Computed properties of LaAsS4 (I41/a)

LaAsS4 was derived from LaVO4 (I41/a) by replacing O by S, then replacing V by As.

Structure relaxed by r2SCAN in the program VASP. Also run on that structure: the hybrid HSE06 (VASP). Relaxed separately: PBEsol (VASP).

Computing times, on virtual CPUs of a shared Intel Xeon server
Method | k-points | One run
r2SCAN (VASP) | 5×5×5 | 6.6 min on 2 CPUs
PBEsol (VASP) | 5×5×5 | 5.3 min on 1 CPU
mBJ (VASP) | 5×5×5 | 40 min on 1 CPU
TASK (VASP) | 5×5×5 | 10 min on 1 CPU
PBEsol0 (VASP) | 3×3×3 | 3.9 min on 12 CPUs
HSE06 (VASP) | 3×3×3 | 4.1 min on 12 CPUs
One run is the wall time to compute the 12-atom cell from scratch, at fixed geometry with those k-points, plus any analysis of its bands, orbitals and charges, which differs between methods.

The formation energy's elemental references include the S8 molecule.

The crystal is tetragonal (I41/a). Its primitive cell in extended XYZ format, in Å:
12
Lattice="0 -6.2526 0 -6.2526 0 0 3.1263 -3.1263 -7.2808" pbc="T T T"
S 0.977 -4.662 -2.436
S -4.103 -1.59 -1.204
S 1.536 -5.275 -6.077
S -1.536 -4.103 -4.844
S -0.977 -1.59 -2.436
S -2.149 -4.662 -1.204
S -1.536 -7.23 -6.077
S 1.536 -2.149 -4.844
As 0 -3.126 -3.64
As -3.126 -3.126 0
La -3.126 -6.253 -3.64
La 0 0 0

La has 8 S at 2.93 to 3.07 Å; As has 4 S at 2.18 Å.

At 0 K, PBEsol finds no imaginary vibration at the zone centre.

Band gap (eV): r2SCAN gives 0.69, HSE06 gives 1.32, PBEsol gives 0.22
Formation energy (eV/atom): r2SCAN gives −0.999, PBEsol gives −0.836
Volume per atom (Å³): r2SCAN gives 23.72, PBEsol gives 22.84
Bulk modulus (GPa): r2SCAN gives 63, PBEsol gives 65
Harmonic-mean electron mass (m_e): r2SCAN gives 0.582
Harmonic-mean hole mass (m_e): r2SCAN gives 0.96

In r2SCAN the gap is indirect; the valence edge is mainly S p; the conduction edge is mainly S p and As s. The hybrid PBEsol0 in the program VASP disagrees on the band gap, giving 1.95 eV.